Relaxed structures: InGa3P3As

One point defect at a time was put into InGa3P3As: P vacancy (site 1 of 4); P-on-Ga antisite (site 1 of 4). The perfect cell has 32 atoms. Its lattice was held, and the atoms relaxed.

InGa3P3As (Cm), relaxed in PBEsol:
{"group": "Cm", "cell": {"a": 7.918, "b": 15.826, "c": 5.605, "beta": 90.1}, "sites": [["As", "4b", 0.4885, 0.1251, 0.2397], ["Ga", "2a", 0.0097, 0, 0.0065], ["Ga", "2a", 0.4909, 0, 0.9848], ["Ga", "4b", 0.0003, 0.2474, 0.9955], ["Ga", "4b", 0.2446, 0.1248, 0.5034], ["In", "4b", 0.2552, 0.3753, 0.5048], ["P", "2a", 0.245, 0, 0.7388], ["P", "2a", 0.2542, 0.5, 0.7839], ["P", "4b", 0.0116, 0.1248, 0.2401], ["P", "4b", 0.2498, 0.2441, 0.7595]]}

A neutral P vacancy (site 1 of 4) in InGa3P3As (Cm), 32-atom cell, relaxed in r2SCAN:
31
Lattice="3.97 7.9352 0.0031 7.9355 0 -5.6168 -7.9443 0 -5.6293" pbc="T T T"
P 2.028 3.879 -9.911
P 1.932 0.008 -9.775
In -1.978 2.016 -8.483
Ga 1.998 1.979 -8.435
In 2.068 5.95 -8.441
Ga 5.958 5.975 -8.436
As -4.117 1.994 -7.029
P 0.089 2.043 -6.992
As -0.063 5.972 -6.968
P 4.112 5.946 -6.924
As 7.879 5.946 -6.934
As 3.813 1.844 -6.793
Ga -0.252 0.05 -5.854
Ga -3.925 4.055 -5.686
Ga -4.071 0.035 -5.564
Ga 7.963 3.894 -5.614
Ga -0.022 3.956 -5.551
Ga 3.955 3.968 -5.557
Ga 7.692 7.718 -5.189
P -2.017 0.025 -4.354
P 9.96 7.926 -4.377
P 5.983 4.112 -4.29
P 1.961 3.85 -4.244
P -2.018 4.055 -4.234
Ga 6.156 6.206 -3.083
Ga 1.891 1.801 -2.955
In 2.075 5.941 -2.801
In -2.011 1.985 -2.728
P 4.224 6.027 -1.485
P 0.108 1.954 -1.363
Ga 4.039 7.92 -0.056

A neutral P vacancy (site 1 of 4) in InGa3P3As (Cm), 32-atom cell, relaxed in PBEsol:
31
Lattice="3.9592 7.9132 0.0035 7.9132 0.0001 -5.5975 -7.9232 -0.0001 -5.6116" pbc="T T T"
P 2.026 3.878 -9.879
P 1.917 0.01 -9.742
In -1.964 1.997 -8.446
Ga 1.998 1.981 -8.41
In 2.073 5.949 -8.41
Ga 5.939 5.955 -8.41
As -4.122 1.984 -7.026
P 0.097 2.043 -6.968
P 4.107 5.935 -6.893
As -0.064 5.958 -6.948
As 7.851 5.952 -6.894
As 3.799 1.824 -6.757
Ga -0.193 0.06 -5.786
Ga -3.918 4.043 -5.676
Ga 7.95 3.883 -5.604
Ga -4.065 0.039 -5.545
Ga -0.027 3.944 -5.532
Ga 3.944 3.959 -5.545
Ga 7.615 7.705 -5.12
P 9.916 7.909 -4.375
P -2.013 0.025 -4.339
P 5.971 4.085 -4.28
P 1.954 3.848 -4.23
P -2.019 4.035 -4.22
Ga 6.134 6.166 -3.077
Ga 1.883 1.776 -2.999
In 2.064 5.933 -2.784
In -2.009 1.971 -2.713
P 4.22 6.007 -1.49
P 0.123 1.945 -1.38
Ga 4.026 7.899 -0.063

A neutral P-on-Ga antisite (site 1 of 4) in InGa3P3As (Cm), 32-atom cell, relaxed in r2SCAN:
32
Lattice="3.97 7.9352 0.0031 7.9355 0 -5.6168 -7.9443 0 -5.6293" pbc="T T T"
P 1.993 3.826 -9.874
P 6.206 7.925 -9.583
In -1.944 1.957 -8.496
In 2.047 5.95 -8.503
Ga 2.014 1.957 -8.402
Ga 5.958 5.944 -8.422
As -4.067 1.999 -6.987
P 0.099 1.97 -7.009
As -0.07 5.995 -6.981
P 4.069 5.95 -6.98
As 3.904 2.021 -6.907
As 7.847 5.849 -6.914
Ga 0.097 0.001 -5.68
Ga -0.008 3.927 -5.645
Ga -3.991 4.052 -5.616
Ga 7.814 7.905 -5.578
Ga -3.991 0.024 -5.511
Ga 7.931 3.863 -5.512
Ga 3.973 4.029 -5.549
P 9.926 7.924 -4.523
P -1.901 0.012 -4.443
P 1.94 3.848 -4.266
P -1.998 4.101 -4.319
P 1.938 0.005 -4.161
P 5.932 4.097 -4.2
In -2.019 2.001 -2.908
In 1.932 5.967 -2.897
Ga 1.915 1.952 -2.807
Ga 5.906 6.015 -2.78
P -0.02 1.916 -1.36
P 3.951 6.04 -1.378
P -0.032 0.004 -0.069

A neutral P-on-Ga antisite (site 1 of 4) in InGa3P3As (Cm), 32-atom cell, relaxed in PBEsol:
32
Lattice="3.9592 7.9132 0.0035 7.9132 0.0001 -5.5975 -7.9232 -0.0001 -5.6116" pbc="T T T"
P 1.984 3.828 -9.849
P 6.111 7.903 -9.614
In -1.941 1.951 -8.474
In 2.035 5.942 -8.476
Ga 1.99 1.961 -8.39
Ga 5.93 5.921 -8.405
As -4.051 1.991 -6.965
P 0.092 1.967 -6.985
P 4.053 5.934 -6.963
As -0.07 5.969 -6.958
As 3.884 2.003 -6.896
As 7.823 5.858 -6.903
Ga 0.09 0 -5.665
Ga -0.003 3.913 -5.617
Ga -3.973 4.032 -5.594
Ga -3.981 0.019 -5.503
Ga 7.907 3.864 -5.507
Ga 3.957 4.017 -5.541
Ga 7.777 7.888 -5.539
P 9.89 7.905 -4.494
P -1.903 0.008 -4.421
P -1.986 4.072 -4.295
P 1.945 3.847 -4.249
P 5.916 4.081 -4.2
P 1.913 0.005 -4.139
In -1.992 1.982 -2.877
In 1.954 5.954 -2.866
Ga 1.912 1.957 -2.799
Ga 5.888 5.985 -2.775
P 3.971 6.01 -1.353
P 0.01 1.924 -1.345
P 0.021 0.006 -0.023
